Relaxed structures: La2FeAlO6

Hydrostatic pressure was applied to La2FeAlO6. The atoms and the lattice relaxed at each pressure.

La2FeAlO6 (P4/mmm), at 5 GPa, spin-polarized, relaxed in PBEsol (VASP):
{"group": "P4/mmm", "cell": {"a": 3.749, "c": 7.55}, "sites": [["Al", "1c", 0.5, 0.5, 0], ["Fe", "1d", 0.5, 0.5, 0.5], ["La", "2g", 0, 0, 0.251], ["O", "2e", 0, 0.5, 0.5], ["O", "2f", 0, 0.5, 0], ["O", "2h", 0.5, 0.5, 0.2466]]}

La2FeAlO6 (P4/mmm), at 10 GPa, spin-polarized, relaxed in PBEsol (VASP):
{"group": "P4/mmm", "cell": {"a": 3.724, "c": 7.491}, "sites": [["Al", "1c", 0.5, 0.5, 0], ["Fe", "1d", 0.5, 0.5, 0.5], ["La", "2g", 0, 0, 0.2512], ["O", "2e", 0, 0.5, 0.5], ["O", "2f", 0, 0.5, 0], ["O", "2h", 0.5, 0.5, 0.2468]]}

La2FeAlO6 (P4/mmm), at 20 GPa, spin-polarized, relaxed in PBEsol (VASP):
{"group": "P4/mmm", "cell": {"a": 3.669, "c": 7.39}, "sites": [["Al", "1c", 0.5, 0.5, 0], ["Fe", "1d", 0.5, 0.5, 0.5], ["La", "2g", 0, 0, 0.2514], ["O", "2e", 0, 0.5, 0.5], ["O", "2f", 0, 0.5, 0], ["O", "2h", 0.5, 0.5, 0.2478]]}
